Relaxed structures from a DFT study of interstitial Al in ZnSe (F-43m)

They can include metastable forms and reference structures, such as a clean host or a free molecule. Learned potentials proposed many of the starting structures, and made any amorphous part.

A periodic cell (AlSe27Zn27, charge +3), relaxed in r2SCAN:
55
Lattice="-8.4998 0 8.4998 0 8.4998 8.4998 -8.4998 8.4998 0" pbc="T T T"
Zn -2.703 2.705 0.115
Zn -0.16 0.17 0.162
Zn -5.658 5.66 0.212
Zn -2.661 0.154 2.663
Zn -0.118 2.703 2.702
Zn -5.658 2.847 2.859
Zn -8.453 5.657 2.851
Zn -2.853 5.653 2.858
Zn -5.658 8.455 2.854
Se -4.241 4.229 4.247
Se -7.061 7.053 4.25
Se -9.898 9.899 4.282
Zn -11.094 5.666 5.649
Zn -5.661 0.206 5.663
Zn -2.854 2.846 5.661
Zn -8.459 2.85 5.656
Zn -5.654 5.646 5.658
Zn -0.21 5.657 5.659
Zn -8.454 8.458 5.654
Zn -2.85 8.455 5.658
Zn -5.653 11.096 5.651
Se -7.067 4.232 7.069
Se -9.876 7.094 7.105
Se -4.243 7.055 7.064
Se -12.711 9.917 7.108
Se -7.095 9.875 7.101
Se -9.926 12.701 7.101
Zn -5.657 2.851 8.461
Zn -8.456 5.651 8.458
Zn -2.847 5.659 8.456
Zn -11.306 8.503 8.506
Zn -5.651 8.457 8.455
Zn -8.499 11.31 8.502
Se -9.906 4.273 9.909
Se -12.706 7.091 9.933
Se -7.102 7.096 9.881
Se -15.531 9.902 9.919
Se -9.906 9.905 9.906
Se -4.279 9.901 9.904
Se -12.708 12.706 9.88
Se -7.093 12.701 9.93
Se -9.901 15.528 9.909
Zn -5.646 5.666 11.095
Zn -8.506 8.507 11.304
Zn -11.31 11.317 11.311
Se -9.925 7.093 12.709
Se -12.706 9.87 12.711
Se -7.103 9.915 12.714
Se -9.877 12.706 12.714
Se -15.526 12.764 12.78
Se -12.782 15.513 12.787
Al -14.153 14.146 14.157
Se -9.913 9.903 15.534
Se -12.774 12.761 15.533
Se -15.526 15.509 15.53

A periodic cell (AlSe27Zn27, charge +1), relaxed in r2SCAN:
55
Lattice="-8.4998 0 8.4998 0 8.4998 8.4998 -8.4998 8.4998 0" pbc="T T T"
Zn -2.964 5.743 2.801
Se -4.329 4.278 4.202
Se -7.177 7.127 4.181
Se -9.998 9.964 4.197
Zn -2.911 2.877 5.621
Zn -5.728 5.742 5.567
Zn -0.096 5.691 5.619
Zn -2.952 8.515 5.577
Zn -8.542 8.607 5.58
Zn -5.805 11.335 5.598
Al -11.167 5.442 5.857
Se -7.119 4.277 7.006
Se -4.329 7.107 7.028
Se -12.834 9.965 7.035
Se -9.992 12.768 7.039
Se -9.958 7.265 7.069
Se -7.149 9.926 7.063
Zn -9.782 4.019 7.246
Zn -2.912 5.691 8.436
Zn -8.586 11.354 8.445
Zn -5.752 2.86 8.462
Zn -8.516 5.848 8.514
Zn -5.737 8.509 8.454
Zn -11.45 8.605 8.486
Zn -5.837 14.232 8.492
Zn -3.09 11.28 8.559
Se -10.004 15.615 9.844
Se -10.021 4.279 9.914
Se -12.852 7.127 9.853
Se -15.67 9.949 9.862
Se -9.966 9.922 9.881
Se -7.158 12.739 9.872
Se -12.829 12.778 9.856
Se -7.069 7.099 9.958
Se -4.342 9.826 9.976
Zn -11.431 11.334 11.222
Zn -8.537 14.236 11.192
Zn -8.569 2.861 11.283
Zn -14.251 8.545 11.28
Zn -8.573 8.508 11.292
Zn -5.732 11.361 11.296
Zn -14.153 14.155 11.378
Zn -11.357 16.939 11.378
Se -9.922 12.737 12.54
Se -10.001 7.107 12.7
Se -7.05 9.825 12.687
Se -12.839 9.963 12.69
Se -15.673 12.779 12.702
Se -12.647 15.432 12.883
Zn -8.471 11.278 13.937
Zn -14.149 16.937 14.175
Se -10.004 9.901 15.525
Se -15.684 15.614 15.527
Se -12.984 12.738 15.604
Zn -8.572 8.532 16.957

A periodic cell (AlSe27Zn27, charge -1), relaxed in r2SCAN:
55
Lattice="-8.4998 0 8.4998 0 8.4998 8.4998 -8.4998 8.4998 0" pbc="T T T"
Zn -8.467 5.823 2.648
Zn -2.889 0.049 2.857
Se -4.298 4.273 4.23
Se -7.14 7.128 4.208
Se -9.949 9.957 4.24
Zn -5.68 0.053 5.641
Zn -5.731 5.702 5.624
Zn -0.079 5.69 5.649
Zn -2.918 8.473 5.609
Zn -5.807 11.288 5.641
Zn -2.88 2.867 5.656
Zn -8.552 8.531 5.652
Zn -10.305 4.759 6.746
Se -7.173 4.312 7.048
Se -4.324 7.096 7.06
Se -7.137 9.85 7.11
Se -12.792 9.955 7.083
Se -9.949 12.754 7.081
Se -9.856 7.194 7.177
Zn -5.755 2.881 8.429
Zn -2.879 5.695 8.447
Zn -11.379 8.532 8.478
Zn -8.539 11.322 8.495
Zn -8.398 5.862 8.624
Zn -5.718 8.478 8.576
Zn -5.872 14.31 8.553
Se -12.78 12.73 9.802
Se -9.999 15.665 9.847
Se -9.977 4.307 9.852
Se -12.82 7.123 9.886
Se -9.924 9.849 9.895
Se -4.279 9.935 9.924
Se -15.661 9.957 9.867
Se -7.134 12.765 9.892
Se -6.908 7.002 10.13
Zn -11.401 11.293 11.214
Zn -8.596 2.88 11.278
Zn -11.403 5.699 11.292
Zn -14.238 8.54 11.287
Zn -8.457 8.485 11.318
Zn -5.724 11.353 11.316
Zn -13.863 13.93 11.665
Se -9.726 12.681 12.295
Se -9.968 7.091 12.705
Se -12.819 9.893 12.71
Se -7.118 9.945 12.764
Se -15.717 12.726 12.753
Se -12.613 15.668 12.92
Al -12.03 13.148 13.466
Zn -8.649 11.425 14.091
Se -10.023 9.91 15.506
Se -15.68 15.66 15.53
Se -13.207 12.679 15.799
Zn -8.595 8.575 16.93
Zn -11.445 11.395 16.904

A periodic cell (AlSe27Zn27, atomic moments summing to 0.5 μB), relaxed in r2SCAN:
55
Lattice="-8.4998 0 8.4998 0 8.4998 8.4998 -8.4998 8.4998 0" pbc="T T T"
Zn -2.923 5.709 2.792
Se -4.307 4.277 4.225
Se -7.144 7.127 4.203
Se -9.97 9.947 4.221
Zn -2.892 2.863 5.639
Zn -5.739 5.711 5.61
Zn -0.077 5.68 5.631
Zn -8.554 8.542 5.64
Zn -2.928 8.482 5.603
Zn -5.809 11.306 5.605
Zn -10.003 4.592 7.019
Se -7.178 4.31 7.054
Se -4.323 7.09 7.052
Se -9.928 7.206 7.101
Se -12.81 9.949 7.061
Se -7.153 9.89 7.073
Se -9.968 12.756 7.062
Zn -2.966 11.338 8.442
Zn -5.759 2.863 8.454
Zn -2.898 5.678 8.457
Zn -11.39 8.543 8.473
Zn -5.681 8.557 8.483
Zn -8.554 11.339 8.476
Zn -8.434 5.944 8.599
Zn -5.858 14.287 8.559
Se -9.974 4.312 9.855
Se -12.825 7.126 9.883
Se -15.669 9.94 9.863
Se -9.96 9.893 9.879
Se -7.132 12.74 9.894
Se -12.829 12.76 9.862
Se -9.993 15.624 9.85
Se -6.999 7.161 10.029
Se -4.266 9.897 9.957
Zn -11.428 11.308 11.228
Zn -8.465 14.287 11.168
Zn -8.578 2.864 11.277
Zn -14.236 8.544 11.291
Zn -8.547 8.556 11.344
Zn -5.713 11.348 11.316
Zn -14.12 14.16 11.409
Zn -11.365 16.967 11.373
Se -9.77 12.671 12.357
Se -9.98 7.091 12.704
Se -12.825 9.926 12.708
Se -15.667 12.763 12.701
Se -7.07 9.892 12.76
Se -12.656 15.475 12.877
Al -11.707 13.319 13.822
Zn -8.581 11.332 14.055
Zn -14.158 16.966 14.167
Se -10.015 9.895 15.51
Se -15.681 15.622 15.536
Se -13.171 12.671 15.755
Zn -8.595 8.545 16.934

A periodic cell (AlSe27Zn27, charge +2, atomic moments summing to 0.6 μB), relaxed in r2SCAN:
55
Lattice="-8.4998 0 8.4998 0 8.4998 8.4998 -8.4998 8.4998 0" pbc="T T T"
Zn -0.086 0.08 0.09
Zn -2.724 2.725 0.09
Zn -5.665 5.661 0.156
Zn -2.72 0.079 2.727
Zn -0.084 2.724 2.728
Zn -5.648 2.837 2.845
Zn -2.846 5.65 2.849
Zn -8.476 5.671 2.834
Zn -5.669 8.474 2.839
Se -4.244 4.235 4.249
Se -7.066 7.06 4.245
Se -9.902 9.904 4.266
Zn -11.155 5.661 5.646
Zn -8.471 8.474 5.641
Zn -5.656 0.123 5.657
Zn -8.47 2.838 5.664
Zn -2.841 2.835 5.651
Zn -5.655 5.656 5.657
Zn -0.151 5.66 5.666
Zn -2.838 8.473 5.67
Zn -5.655 11.15 5.655
Se -7.064 4.234 7.069
Se -9.883 7.089 7.094
Se -4.24 7.059 7.07
Se -12.721 9.908 7.092
Se -7.09 9.876 7.095
Se -9.925 12.71 7.095
Zn -5.661 2.837 8.473
Zn -8.463 5.651 8.466
Zn -2.831 5.669 8.478
Zn -11.312 8.498 8.498
Zn -5.64 8.472 8.472
Zn -8.493 11.316 8.496
Se -9.904 4.279 9.907
Se -12.717 7.088 9.927
Se -7.089 7.089 9.888
Se -15.545 9.905 9.91
Se -9.904 9.903 9.907
Se -4.265 9.904 9.906
Se -12.717 12.713 9.887
Se -7.091 12.71 9.931
Se -9.904 15.553 9.908
Zn -5.646 5.66 11.163
Zn -8.496 8.499 11.313
Zn -11.315 11.318 11.316
Se -9.922 7.089 12.721
Se -12.715 9.877 12.719
Se -7.089 9.909 12.724
Se -15.58 12.707 12.733
Se -9.881 12.711 12.718
Se -12.701 15.575 12.71
Al -14.157 14.171 14.154
Se -9.907 9.905 15.548
Se -12.729 12.714 15.58
Se -15.602 15.575 15.609

A periodic cell (AlSe27Zn27, charge +2, atomic moments summing to 0.6 μB), relaxed in r2SCAN:
55
Lattice="-8.4998 0 8.4998 0 8.4998 8.4998 -8.4998 8.4998 0" pbc="T T T"
Zn -8.313 5.745 2.867
Se -4.249 4.223 4.198
Se -9.9 9.875 4.176
Se -7.038 7.121 4.295
Zn -2.861 2.753 5.549
Zn -5.664 5.599 5.628
Zn -8.55 8.519 5.665
Zn -5.71 11.368 5.669
Se -7.074 4.195 7.033
Se -9.898 7.025 7.035
Se -4.323 7.114 7.008
Se -12.731 9.86 7.013
Se -9.902 12.708 6.952
Se -7.186 9.985 7.144
Zn -2.898 5.724 8.283
Zn -5.679 2.74 8.4
Zn -11.367 8.404 8.402
Zn -8.496 5.613 8.452
Zn -5.706 8.514 8.504
Al -8.604 11.405 8.556
Se -9.908 4.211 9.866
Se -12.745 7.043 9.884
Se -7.074 7.022 9.856
Se -9.921 9.805 9.871
Se -15.576 9.868 9.862
Se -4.218 9.875 9.859
Se -12.746 12.689 9.861
Se -7.004 12.717 9.861
Se -9.895 15.543 9.859
Zn -10.157 12.917 10.146
Zn -8.496 2.807 11.259
Zn -11.321 5.625 11.271
Zn -5.659 5.654 11.293
Zn -8.449 8.406 11.311
Zn -14.17 8.467 11.261
Zn -2.84 8.472 11.296
Zn -5.606 11.251 11.311
Zn -11.457 11.111 11.399
Se -9.926 7.043 12.696
Se -7.06 9.857 12.687
Se -15.567 12.704 12.67
Se -9.903 12.689 12.708
Se -12.731 15.536 12.69
Se -12.837 9.824 12.805
Zn -8.438 5.669 14.039
Zn -11.296 8.46 14.131
Zn -8.444 11.241 14.132
Zn -11.337 14.158 14.119
Zn -14.149 16.952 14.104
Se -9.902 9.869 15.534
Se -12.711 12.706 15.528
Se -15.56 15.527 15.515
Zn -8.442 8.479 16.899
Zn -14.089 14.169 16.895
Zn -11.303 11.306 16.952

A periodic cell (AlSe64Zn64, charge +3), relaxed in r2SCAN:
129
Lattice="-11.333 0 11.333 0 11.333 11.333 -11.333 11.333 0" pbc="T T T"
Zn -2.838 2.841 0.014
Zn -0.222 0.227 0.222
Zn -5.48 5.487 0.184
Zn -8.5 8.503 0.225
Zn -2.833 0.017 2.833
Zn -5.65 2.84 2.828
Zn -0.013 2.84 2.838
Zn -2.833 5.653 2.832
Zn -8.493 5.665 2.873
Zn -11.332 8.505 2.874
Zn -5.664 8.497 2.875
Zn -8.501 11.334 2.875
Se -4.244 4.246 4.246
Se -12.751 12.753 4.247
Se -7.08 7.08 4.258
Se -9.915 9.916 4.258
Zn -5.45 0.22 5.45
Zn -0.188 5.483 5.477
Zn -2.828 2.839 5.652
Zn -8.495 2.876 5.665
Zn -11.327 5.674 5.67
Zn -5.661 5.664 5.662
Zn -14.123 8.506 5.665
Zn -8.498 8.501 5.679
Zn -2.874 8.498 5.664
Zn -11.335 11.339 5.663
Zn -5.671 11.33 5.671
Zn -8.503 14.127 5.665
Se -7.08 4.257 7.081
Se -9.915 7.083 7.083
Se -4.256 7.081 7.081
Se -12.739 9.917 7.082
Se -7.082 9.916 7.083
Se -9.916 12.742 7.082
Se -15.563 12.766 7.109
Se -12.758 15.571 7.107
Zn -8.499 0.226 8.5
Zn -11.333 2.877 8.502
Zn -5.665 2.876 8.496
Zn -14.124 5.666 8.504
Zn -8.499 5.681 8.499
Zn -2.873 5.666 8.495
Zn -16.771 8.505 8.495
Zn -11.319 8.501 8.5
Zn -5.678 8.501 8.498
Zn -0.225 8.503 8.499
Zn -14.123 11.335 8.496
Zn -8.499 11.323 8.5
Zn -2.874 11.334 8.501
Zn -11.334 14.127 8.495
Zn -5.664 14.127 8.503
Zn -8.498 16.774 8.497
Se -9.916 4.257 9.918
Se -12.74 7.081 9.918
Se -7.082 7.083 9.916
Se -15.548 9.943 9.946
Se -9.915 9.916 9.916
Se -4.256 9.917 9.916
Se -7.08 12.742 9.917
Se -18.386 12.781 9.945
Se -12.749 12.751 9.924
Se -9.941 15.547 9.943
Se -15.58 15.581 9.924
Se -12.781 18.387 9.942
Zn -8.502 2.876 11.333
Zn -11.336 5.665 11.337
Zn -5.67 5.674 11.328
Zn -14.124 8.498 11.335
Zn -8.499 8.501 11.319
Zn -2.873 8.504 11.333
Zn -11.327 11.33 11.327
Zn -5.661 11.339 11.335
Zn -16.98 11.351 11.35
Zn -8.494 14.127 11.334
Zn -14.165 14.168 11.335
Zn -11.345 16.986 11.347
Se -9.917 7.082 12.741
Se -7.081 9.918 12.74
Se -12.752 4.246 12.753
Se -15.568 7.109 12.764
Se -18.385 9.943 12.783
Se -12.75 9.924 12.751
Se -21.221 12.767 12.769
Se -15.576 12.753 12.754
Se -9.923 12.751 12.75
Se -4.245 12.753 12.752
Se -18.407 15.581 12.751
Se -12.75 15.579 12.752
Se -7.106 15.571 12.759
Se -15.58 18.408 12.751
Se -9.94 18.387 12.783
Se -12.764 21.224 12.765
Zn -8.504 5.666 14.124
Zn -11.334 8.498 14.124
Zn -5.664 8.506 14.123
Zn -8.496 11.335 14.123
Zn -14.165 11.337 14.166
Zn -16.995 14.168 14.166
Zn -11.334 14.168 14.165
Zn -14.164 16.998 14.165
Se -9.944 9.944 15.548
Se -18.388 18.388 15.547
Se -12.763 7.109 15.568
Se -15.58 9.924 15.581
Se -18.407 12.751 15.582
Se -12.753 12.754 15.577
Se -7.108 12.766 15.563
Se -21.223 15.572 15.573
Se -15.578 15.579 15.579
Se -9.922 15.581 15.581
Se -12.749 18.408 15.581
Se -15.567 21.225 15.568
Zn -8.495 8.505 16.772
Zn -11.348 11.352 16.979
Zn -14.165 14.168 16.996
Zn -16.982 16.988 16.982
Se -12.781 9.944 18.385
Se -15.58 12.751 18.407
Se -9.944 12.781 18.386
Se -18.386 15.548 18.387
Se -12.75 15.581 18.408
Se -15.546 18.388 18.389
Se -21.211 18.448 18.451
Se -18.455 21.205 18.456
Al -19.831 19.829 19.833
Se -12.768 12.768 21.222
Se -15.572 15.572 21.224
Se -18.447 18.445 21.215
Se -21.207 21.205 21.209

A periodic cell (AlSe64Zn64, charge +1), relaxed in r2SCAN:
129
Lattice="-11.333 0 11.333 0 11.333 11.333 -11.333 11.333 0" pbc="T T T"
Zn -2.804 2.81 0.029
Zn -11.338 11.344 0.021
Zn -8.595 8.541 0.06
Zn -11.321 8.504 2.844
Zn -14.144 11.344 2.827
Zn -8.506 11.349 2.846
Zn -5.632 2.77 2.903
Zn -8.512 5.665 2.88
Zn -2.808 5.652 2.864
Zn -5.708 8.545 2.868
Se -12.741 12.756 4.25
Se -4.244 4.254 4.262
Se -7.082 7.085 4.262
Se -9.911 9.922 4.254
Zn -14.104 8.542 5.57
Zn -8.467 2.799 5.699
Zn -2.814 2.848 5.66
Zn -11.284 5.665 5.653
Zn -5.66 5.674 5.678
Zn -0.006 5.661 5.663
Zn -8.496 8.514 5.669
Zn -2.835 8.501 5.677
Zn -16.951 11.261 5.743
Zn -11.319 11.35 5.659
Zn -5.675 11.338 5.67
Se -7.076 4.254 7.09
Se -9.903 7.085 7.084
Se -4.244 7.082 7.091
Se -12.749 9.932 7.072
Se -7.078 9.916 7.087
Se -15.575 12.78 7.077
Se -9.909 12.753 7.081
Se -12.741 15.581 7.093
Zn -11.261 2.769 8.534
Zn -5.656 2.857 8.51
Zn -8.487 5.675 8.505
Zn -11.298 8.545 8.458
Zn -5.663 8.502 8.503
Zn -0.015 8.495 8.511
Zn -19.755 11.261 8.549
Zn -8.495 11.338 8.491
Zn -2.833 11.325 8.508
Zn -14.109 11.433 8.461
Zn -5.702 14.144 8.464
Zn -11.322 14.166 8.498
Zn -14.161 17.001 8.506
Zn -8.585 16.957 8.473
Al -16.748 8.263 8.749
Se -9.904 4.254 9.922
Se -12.697 7.087 9.911
Se -7.075 7.082 9.922
Se -9.904 9.918 9.915
Se -4.242 9.908 9.923
Se -15.553 10.099 9.944
Se -7.077 12.742 9.918
Se -18.421 12.78 9.925
Se -12.716 12.764 9.938
Se -15.569 15.583 9.93
Se -9.923 15.554 9.94
Se -12.742 18.404 9.932
Zn -15.363 6.835 10.134
Zn -8.489 8.501 11.331
Zn -11.292 11.349 11.334
Zn -5.658 11.325 11.333
Zn -8.514 14.123 11.336
Zn -14.155 14.174 11.344
Zn -16.993 17.001 11.338
Zn -11.332 16.992 11.347
Zn -14.158 19.83 11.34
Zn -8.506 2.847 11.352
Zn -11.302 5.652 11.357
Zn -14.105 8.691 11.393
Zn -17.037 11.432 11.389
Zn -5.861 16.936 11.43
Se -18.426 9.931 12.749
Se -7.075 9.912 12.75
Se -12.741 4.252 12.757
Se -15.587 7.087 12.801
Se -9.904 7.086 12.753
Se -12.674 9.956 12.824
Se -9.893 12.722 12.787
Se -4.242 12.74 12.753
Se -21.249 12.756 12.758
Se -15.56 12.763 12.782
Se -7.126 15.494 12.838
Se -18.406 15.58 12.757
Se -12.73 15.566 12.768
Se -15.567 18.404 12.756
Se -9.924 18.394 12.787
Se -12.739 21.242 12.759
Zn -8.502 5.66 14.16
Zn -11.276 8.482 14.223
Zn -14.164 11.348 14.206
Zn -8.469 11.308 14.202
Zn -22.657 14.171 14.174
Zn -17 14.166 14.176
Zn -11.315 14.155 14.183
Zn -14.151 16.992 14.167
Zn -16.987 19.827 14.151
Se -12.745 7.086 15.595
Se -15.584 9.918 15.595
Se -9.85 9.883 15.648
Se -12.711 12.721 15.605
Se -18.417 12.753 15.589
Se -9.887 15.546 15.611
Se -21.248 15.588 15.584
Se -15.557 15.553 15.576
Se -18.418 18.415 15.562
Se -12.711 18.394 15.574
Se -15.572 21.257 15.558
Se -7.046 12.68 15.653
Zn -17.025 16.956 16.913
Zn -11.296 11.307 17.029
Zn -14.161 14.122 16.984
Zn -19.837 14.17 16.994
Zn -19.757 19.798 17.074
Se -15.536 18.391 18.244
Se -12.749 9.912 18.424
Se -15.581 12.742 18.421
Se -12.659 15.493 18.371
Se -18.422 15.597 18.409
Se -21.269 18.416 18.413
Se -9.845 12.68 18.453
Se -18.242 21.083 18.59
Zn -14.068 16.934 19.635
Se -12.746 12.74 21.256
Se -15.577 15.539 21.254
Se -18.586 18.391 21.294
Se -21.273 21.257 21.259

A periodic cell (AlSe64Zn64, charge +2, atomic moments summing to 0.6 μB), relaxed in r2SCAN:
129
Lattice="-11.333 0 11.333 0 11.333 11.333 -11.333 11.333 0" pbc="T T T"
Zn -2.835 5.673 2.838
Zn -5.636 2.822 2.873
Zn -8.521 5.722 2.887
Zn -5.683 8.524 2.851
Se -9.912 9.911 4.225
Se -12.758 12.761 4.241
Se -4.259 4.273 4.265
Se -7.096 7.13 4.297
Zn -2.867 2.823 5.642
Zn -11.377 11.284 5.587
Zn -8.5 2.83 5.677
Zn -5.683 5.685 5.685
Zn -8.54 8.532 5.696
Zn -2.848 8.523 5.686
Zn -5.694 11.379 5.695
Se -9.915 12.753 7
Se -12.824 15.658 7.024
Se -7.081 4.245 7.083
Se -9.913 7.061 7.079
Se -4.292 7.128 7.099
Se -12.743 9.9 7.065
Se -15.582 12.747 7.084
Se -7.187 10.023 7.191
Zn -11.415 14.268 8.312
Zn -11.378 8.426 8.448
Zn -14.195 11.283 8.448
Zn -8.498 0.003 8.499
Zn -11.329 2.836 8.5
Zn -5.675 2.83 8.501
Zn -8.502 5.644 8.502
Zn -14.161 5.667 8.492
Zn -2.882 5.718 8.523
Zn -5.693 8.53 8.541
Al -8.609 11.447 8.609
Se -9.919 4.249 9.921
Se -12.758 7.078 9.928
Se -7.077 7.061 9.914
Se -9.923 9.841 9.923
Se -15.582 9.917 9.914
Se -4.224 9.912 9.914
Se -12.756 12.742 9.914
Se -18.417 12.75 9.916
Se -7.002 12.755 9.918
Se -15.582 15.577 9.913
Se -9.907 15.59 9.911
Se -12.74 18.416 9.911
Zn -10.173 12.985 10.193
Zn -11.33 0.003 11.331
Zn -14.149 2.838 11.334
Zn -8.499 2.836 11.33
Zn -16.969 5.708 11.325
Zn -11.333 5.657 11.334
Zn -19.832 8.513 11.326
Zn -14.204 8.476 11.322
Zn -17.007 11.338 11.326
Zn -16.991 16.99 11.341
Zn -14.15 19.827 11.34
Zn -8.45 8.427 11.377
Zn -11.451 11.139 11.437
Zn -5.588 11.285 11.377
Zn -14.191 14.199 11.363
Zn -8.306 14.279 11.423
Zn -11.361 17.028 11.362
Se -18.413 9.917 12.743
Se -7.064 9.899 12.744
Se -15.581 12.747 12.743
Se -21.251 12.755 12.745
Se -18.416 15.583 12.747
Se -15.576 18.411 12.744
Se -9.909 18.416 12.743
Se -12.746 21.25 12.748
Se -12.755 4.259 12.756
Se -15.592 7.098 12.777
Se -9.925 7.077 12.759
Se -12.832 9.852 12.837
Se -9.913 12.742 12.759
Se -4.239 12.761 12.76
Se -12.75 15.585 12.752
Se -7.016 15.662 12.833
Zn -11.333 2.837 14.15
Zn -19.834 11.339 14.138
Zn -11.318 8.475 14.206
Zn -8.446 11.282 14.196
Zn -14.22 11.365 14.222
Zn -16.989 14.18 14.15
Zn -11.362 14.199 14.193
Zn -19.823 17 14.162
Zn -14.172 17.01 14.173
Zn -16.979 19.816 14.175
Zn -11.339 19.826 14.151
Zn -14.162 22.657 14.162
Se -12.772 7.097 15.597
Se -15.626 9.934 15.63
Se -9.911 9.916 15.585
Se -18.407 12.747 15.556
Se -12.741 12.747 15.585
Se -7.082 12.746 15.585
Se -21.26 15.594 15.574
Se -15.575 15.579 15.577
Se -9.911 15.577 15.584
Se -18.414 18.414 15.579
Se -12.742 18.411 15.577
Se -15.579 21.249 15.58
Zn -19.777 14.215 16.916
Zn -11.322 5.706 16.974
Zn -11.324 11.338 17.01
Zn -14.15 14.18 16.992
Zn -16.979 17.013 16.98
Zn -11.34 16.99 16.991
Zn -19.817 19.835 17
Zn -14.175 19.817 16.979
Zn -16.998 22.656 17
Se -12.74 9.917 18.417
Se -15.554 12.748 18.41
Se -9.914 12.75 18.419
Se -18.397 15.578 18.399
Se -12.746 15.584 18.418
Se -21.244 18.417 18.415
Se -15.578 18.414 18.416
Se -18.413 21.25 18.416
Zn -11.323 8.512 19.834
Zn -14.137 11.339 19.836
Zn -16.916 14.216 19.779
Zn -19.777 17.035 19.78
Zn -16.997 19.836 19.82
Se -18.412 18.417 21.248
Se -21.246 21.254 21.249
Se -12.744 12.755 21.253
Se -15.573 15.594 21.262

A periodic cell (AlSe27Zn27, charge +2, atomic moments summing to 0.6 μB), relaxed in r2SCAN:
55
Lattice="-8.4998 0 8.4998 0 8.4998 8.4998 -8.4998 8.4998 0" pbc="T T T"
Zn -8.471 5.769 2.725
Zn -5.664 2.91 2.795
Zn -11.281 8.501 2.848
Se -4.259 4.302 4.21
Se -7.107 7.146 4.193
Se -9.936 9.991 4.206
Zn -2.838 2.914 5.633
Zn -5.654 5.775 5.569
Zn -8.472 8.625 5.576
Al -11.223 5.598 5.745
Zn -14.125 8.503 5.7
Se -7.085 4.303 7.027
Se -4.252 7.127 7.035
Se -9.915 7.212 7.05
Se -12.765 9.996 7.037
Se -9.924 12.798 7.046
Se -7.09 9.965 7.059
Zn -9.677 4.022 7.259
Zn -2.837 5.715 8.443
Zn -5.669 8.543 8.426
Zn -8.491 0.057 8.487
Zn -5.679 2.873 8.485
Zn -14.247 5.773 8.497
Zn -11.396 8.626 8.495
Zn -8.515 11.399 8.452
Zn -8.43 5.89 8.558
Zn -3.023 11.296 8.58
Se -9.938 4.304 9.883
Se -12.776 7.149 9.865
Se -15.596 9.97 9.88
Se -9.906 9.963 9.876
Se -12.764 12.805 9.856
Se -7.089 12.782 9.878
Se -9.933 15.637 9.85
Se -7.006 7.158 9.956
Se -4.29 9.866 9.961
Zn -11.382 11.357 11.231
Zn -8.491 2.872 11.3
Zn -11.397 5.773 11.314
Zn -8.538 8.541 11.292
Zn -14.183 8.561 11.29
Zn -14.125 14.168 11.344
Se -9.897 12.781 12.637
Se -9.93 7.13 12.708
Se -6.992 9.859 12.663
Se -12.772 9.983 12.691
Se -15.612 12.81 12.705
Se -12.648 15.521 12.829
Zn -8.375 11.272 13.94
Zn -8.532 5.716 14.132
Zn -11.396 8.537 14.069
Zn -14.236 11.355 14.08
Se -9.931 9.956 15.529
Se -15.623 15.637 15.537
Se -12.837 12.785 15.563

A periodic cell (AlSe27Zn27, charge +3), relaxed in HSE06:
55
Lattice="-8.4998 0 8.4998 0 8.4998 8.4998 -8.4998 8.4998 0" pbc="T T T"
Zn -2.701 2.705 0.117
Zn -0.157 0.167 0.16
Zn -5.658 5.656 0.206
Zn -2.659 0.158 2.662
Zn -0.122 2.699 2.696
Zn -5.655 2.85 2.857
Zn -8.454 5.653 2.854
Zn -2.857 5.652 2.859
Zn -5.651 8.452 2.857
Se -7.061 7.055 4.249
Se -4.245 4.234 4.252
Se -9.894 9.898 4.294
Zn -11.102 5.662 5.649
Zn -5.66 0.198 5.66
Zn -2.854 2.849 5.661
Zn -8.458 2.852 5.655
Zn -5.654 5.65 5.658
Zn -0.202 5.656 5.658
Zn -8.453 8.452 5.66
Zn -2.854 8.453 5.654
Zn -5.653 11.103 5.654
Se -7.063 4.235 7.068
Se -9.885 7.092 7.106
Se -4.243 7.055 7.066
Se -12.711 9.914 7.103
Se -7.094 9.878 7.098
Se -9.922 12.704 7.097
Zn -5.652 2.851 8.461
Zn -8.454 5.654 8.456
Zn -2.85 5.652 8.457
Zn -11.308 8.503 8.506
Zn -5.656 8.453 8.453
Zn -8.496 11.313 8.499
Se -9.904 4.286 9.906
Se -12.707 7.089 9.927
Se -7.101 7.093 9.885
Se -15.52 9.902 9.921
Se -9.902 9.906 9.907
Se -4.288 9.899 9.898
Se -12.713 12.708 9.888
Se -7.094 12.703 9.93
Se -9.903 15.521 9.909
Zn -5.648 5.664 11.107
Zn -8.503 8.502 11.308
Zn -11.312 11.315 11.311
Se -9.924 7.09 12.709
Se -12.709 9.879 12.714
Se -7.1 9.918 12.712
Se -9.883 12.704 12.713
Se -15.533 12.754 12.774
Se -12.769 15.523 12.778
Al -14.153 14.15 14.157
Se -9.917 9.904 15.525
Se -12.767 12.756 15.538
Se -15.534 15.516 15.542

A periodic cell (AlSe27Zn27, charge +2, net moment 1 μB), relaxed in HSE06:
55
Lattice="-8.4998 0 8.4998 0 8.4998 8.4998 -8.4998 8.4998 0" pbc="T T T"
Zn -8.3 5.756 2.88
Se -4.242 4.222 4.198
Se -9.903 9.873 4.17
Se -7.031 7.138 4.313
Zn -2.854 2.751 5.555
Zn -5.664 5.592 5.628
Zn -8.559 8.525 5.673
Zn -5.712 11.377 5.67
Se -7.08 4.197 7.037
Se -9.903 7.012 7.027
Se -4.34 7.132 6.995
Se -12.725 9.856 7.016
Se -9.906 12.714 6.968
Se -7.173 9.985 7.138
Zn -2.916 5.739 8.267
Zn -5.674 2.741 8.396
Zn -11.353 8.403 8.402
Zn -8.498 5.614 8.455
Zn -5.711 8.518 8.514
Al -8.6 11.395 8.55
Se -9.907 4.21 9.865
Se -12.742 7.044 9.879
Se -7.069 7.013 9.862
Se -9.928 9.822 9.88
Se -15.575 9.874 9.859
Se -4.216 9.874 9.861
Se -12.734 12.685 9.858
Se -7.017 12.715 9.861
Se -9.893 15.531 9.856
Zn -10.163 12.928 10.146
Zn -8.498 2.804 11.258
Zn -11.317 5.623 11.269
Zn -5.65 5.648 11.294
Zn -8.451 8.405 11.305
Zn -14.172 8.467 11.256
Zn -2.84 8.464 11.294
Zn -5.604 11.253 11.307
Zn -11.467 11.101 11.414
Se -9.923 7.041 12.698
Se -7.06 9.854 12.678
Se -15.57 12.704 12.662
Se -9.898 12.689 12.696
Se -12.734 15.54 12.691
Se -12.853 9.815 12.817
Zn -8.438 5.662 14.044
Zn -11.293 8.464 14.13
Zn -5.651 8.456 14.104
Zn -8.439 11.24 14.127
Zn -11.341 14.15 14.109
Se -9.899 9.873 15.536
Se -12.705 12.704 15.531
Se -15.558 15.527 15.514
Zn -8.438 8.477 16.897
Zn -14.091 14.162 16.895
Zn -11.303 11.303 16.955
